Relaxed structures: SnSSe

A uniaxial stress strained SnSSe along [010]. Positive strain is tensile. Indices refer to the conventional cell of the ordered crystal (Cc). On the tetragonal axes of the simpler crystal in which S and Se aren't told apart, [010] is of the type <110>. The atoms and the rest of the lattice relaxed, so that the only stress is the imposed one.

SnSSe (Cc), -1.6% uniaxial strain along [010], relaxed in r2SCAN (VASP):
{"group": "Cc", "cell": {"a": 8.419, "b": 8.395, "c": 6.583, "beta": 128.28}, "sites": [["S", "4a", 0.3767, 0.1198, 0.0027], ["Se", "4a", 0.371, 0.3833, 0.498], ["Sn", "4a", 0.2522, 0.1225, 0.2493]]}

SnSSe (Cc), -1.6% uniaxial strain along [010], relaxed in PBEsol (VASP):
{"group": "Cc", "cell": {"a": 8.083, "b": 8.064, "c": 6.562, "beta": 126.57}, "sites": [["S", "4a", 0.3868, 0.1262, 0.0047], ["Se", "4a", 0.3616, 0.3939, 0.4961], ["Sn", "4a", 0.2516, 0.1231, 0.2492]]}

SnSSe (Cc), -0.8% uniaxial strain along [010], relaxed in r2SCAN (VASP):
{"group": "Cc", "cell": {"a": 8.445, "b": 8.463, "c": 6.564, "beta": 128.53}, "sites": [["S", "4a", 0.3762, 0.1187, 0.0025], ["Se", "4a", 0.3714, 0.3821, 0.4978], ["Sn", "4a", 0.2524, 0.1226, 0.2497]]}

SnSSe (Cc), -0.8% uniaxial strain along [010], relaxed in PBEsol (VASP):
{"group": "Cc", "cell": {"a": 8.11, "b": 8.13, "c": 6.543, "beta": 126.83}, "sites": [["S", "4a", 0.3862, 0.1251, 0.0044], ["Se", "4a", 0.362, 0.3925, 0.496], ["Sn", "4a", 0.2518, 0.1231, 0.2495]]}

SnSSe (Cc), +0.8% uniaxial strain along [010], relaxed in r2SCAN (VASP):
{"group": "Cc", "cell": {"a": 8.493, "b": 8.6, "c": 6.526, "beta": 129.03}, "sites": [["S", "4a", 0.3753, 0.1164, 0.0021], ["Se", "4a", 0.3719, 0.3797, 0.4973], ["Sn", "4a", 0.2528, 0.1227, 0.2506]]}

SnSSe (Cc), +0.8% uniaxial strain along [010], relaxed in PBEsol (VASP):
{"group": "Cc", "cell": {"a": 8.17, "b": 8.261, "c": 6.506, "beta": 127.37}, "sites": [["S", "4a", 0.3849, 0.1228, 0.0041], ["Se", "4a", 0.3629, 0.3899, 0.4957], ["Sn", "4a", 0.2522, 0.1232, 0.2503]]}

SnSSe (Cc), +1.6% uniaxial strain along [010], relaxed in r2SCAN (VASP):
{"group": "Cc", "cell": {"a": 8.519, "b": 8.668, "c": 6.507, "beta": 129.29}, "sites": [["S", "4a", 0.3747, 0.1153, 0.0019], ["Se", "4a", 0.3723, 0.3785, 0.4971], ["Sn", "4a", 0.253, 0.1227, 0.2511]]}

SnSSe (Cc), +1.6% uniaxial strain along [010], relaxed in PBEsol (VASP):
{"group": "Cc", "cell": {"a": 8.198, "b": 8.326, "c": 6.488, "beta": 127.63}, "sites": [["S", "4a", 0.3843, 0.1217, 0.0039], ["Se", "4a", 0.3633, 0.3886, 0.4955], ["Sn", "4a", 0.2524, 0.1232, 0.2506]]}

SnSSe (Cc), +1.6% uniaxial strain along [010], other dimensions held, relaxed in r2SCAN (VASP):
{"group": "Cc", "cell": {"a": 8.475, "b": 8.668, "c": 6.545, "beta": 128.81}, "sites": [["S", "4a", 0.3751, 0.1145, 0.0022], ["Se", "4a", 0.3718, 0.3781, 0.4963], ["Sn", "4a", 0.2532, 0.1227, 0.2515]]}

SnSSe (Cc), +1.6% uniaxial strain along [010], other dimensions held, relaxed in PBEsol (VASP):
{"group": "Cc", "cell": {"a": 8.14, "b": 8.326, "c": 6.525, "beta": 127.1}, "sites": [["S", "4a", 0.3851, 0.1208, 0.0042], ["Se", "4a", 0.3624, 0.3882, 0.4946], ["Sn", "4a", 0.2525, 0.1232, 0.2511]]}
